Relaxed structures: ThNi2P2

Biaxial strain was applied to ThNi2P2 in the (100) plane. Positive strain is tensile. Indices refer to the conventional cell of the ordered crystal (P4/nmm). The atoms and the rest of the lattice relaxed, so that the only stress is the imposed one.

ThNi2P2 (P4/nmm), relaxed in r2SCAN:
{"group": "P4/nmm", "origin": 2, "cell": {"a": 4.107, "c": 8.957}, "sites": [["Ni", "2a", 0.25, 0.75, 0], ["Ni", "2c", 0.25, 0.25, 0.3898], ["P", "2b", 0.25, 0.75, 0.5], ["P", "2c", 0.25, 0.25, 0.1278], ["Th", "2c", 0.25, 0.25, 0.7535]]}

ThNi2P2 (P4/nmm), relaxed in PBEsol:
{"group": "P4/nmm", "origin": 2, "cell": {"a": 4.065, "c": 8.915}, "sites": [["Ni", "2a", 0.25, 0.75, 0], ["Ni", "2c", 0.25, 0.25, 0.3874], ["P", "2b", 0.25, 0.75, 0.5], ["P", "2c", 0.25, 0.25, 0.1279], ["Th", "2c", 0.25, 0.25, 0.7523]]}

ThNi2P2 (P4/nmm), +0.75% biaxial strain in the (100) plane, relaxed in r2SCAN:
{"group": "Pmmn", "origin": 2, "cell": {"a": 4.076, "b": 4.138, "c": 9.023}, "sites": [["Ni", "2a", 0.25, 0.25, 0.9999], ["Ni", "2b", 0.25, 0.75, 0.6104], ["P", "2a", 0.25, 0.25, 0.5012], ["P", "2b", 0.25, 0.75, 0.8722], ["Th", "2b", 0.25, 0.75, 0.2466]]}

ThNi2P2 (P4/nmm), +0.75% biaxial strain in the (100) plane, relaxed in PBEsol:
{"group": "Pmmn", "origin": 2, "cell": {"a": 4.034, "b": 4.095, "c": 8.981}, "sites": [["Ni", "2a", 0.25, 0.25, 0.9997], ["Ni", "2b", 0.25, 0.75, 0.6129], ["P", "2a", 0.25, 0.25, 0.5012], ["P", "2b", 0.25, 0.75, 0.8719], ["Th", "2b", 0.25, 0.75, 0.2478]]}

ThNi2P2 (P4/nmm), +1.5% biaxial strain in the (100) plane, relaxed in r2SCAN:
{"group": "Pmmn", "origin": 2, "cell": {"a": 4.046, "b": 4.169, "c": 9.091}, "sites": [["Ni", "2a", 0.25, 0.25, 0.9998], ["Ni", "2b", 0.25, 0.75, 0.6106], ["P", "2a", 0.25, 0.25, 0.5024], ["P", "2b", 0.25, 0.75, 0.872], ["Th", "2b", 0.25, 0.75, 0.2467]]}

ThNi2P2 (P4/nmm), +1.5% biaxial strain in the (100) plane, relaxed in PBEsol:
{"group": "Pmmn", "origin": 2, "cell": {"a": 4.004, "b": 4.126, "c": 9.048}, "sites": [["Ni", "2a", 0.25, 0.25, 0.9995], ["Ni", "2b", 0.25, 0.75, 0.6132], ["P", "2a", 0.25, 0.25, 0.5024], ["P", "2b", 0.25, 0.75, 0.8718], ["Th", "2b", 0.25, 0.75, 0.2479]]}

ThNi2P2 (P4/nmm), +2.25% biaxial strain in the (100) plane, relaxed in r2SCAN:
{"group": "Pmmn", "origin": 2, "cell": {"a": 4.017, "b": 4.199, "c": 9.158}, "sites": [["Ni", "2a", 0.25, 0.25, 0.9998], ["Ni", "2b", 0.25, 0.75, 0.6108], ["P", "2a", 0.25, 0.25, 0.5035], ["P", "2b", 0.25, 0.75, 0.8718], ["Th", "2b", 0.25, 0.75, 0.2468]]}

ThNi2P2 (P4/nmm), +2.25% biaxial strain in the (100) plane, relaxed in PBEsol:
{"group": "Pmmn", "origin": 2, "cell": {"a": 3.975, "b": 4.156, "c": 9.115}, "sites": [["Ni", "2a", 0.25, 0.25, 0.9993], ["Ni", "2b", 0.25, 0.75, 0.6136], ["P", "2a", 0.25, 0.25, 0.5036], ["P", "2b", 0.25, 0.75, 0.8716], ["Th", "2b", 0.25, 0.75, 0.2479]]}

ThNi2P2 (P4/nmm), +2.25% biaxial strain in the (100) plane, other dimensions held, relaxed in r2SCAN:
{"group": "Pmmn", "origin": 2, "cell": {"a": 4.107, "b": 4.199, "c": 9.158}, "sites": [["Ni", "2a", 0.25, 0.25, 0.0001], ["Ni", "2b", 0.25, 0.75, 0.6091], ["P", "2a", 0.25, 0.25, 0.5019], ["P", "2b", 0.25, 0.75, 0.8723], ["Th", "2b", 0.25, 0.75, 0.2466]]}

ThNi2P2 (P4/nmm), +2.25% biaxial strain in the (100) plane, other dimensions held, relaxed in PBEsol:
{"group": "Pmmn", "origin": 2, "cell": {"a": 4.065, "b": 4.156, "c": 9.115}, "sites": [["Ni", "2a", 0.25, 0.25, 0.9998], ["Ni", "2b", 0.25, 0.75, 0.612], ["P", "2a", 0.25, 0.25, 0.5019], ["P", "2b", 0.25, 0.75, 0.872], ["Th", "2b", 0.25, 0.75, 0.2478]]}
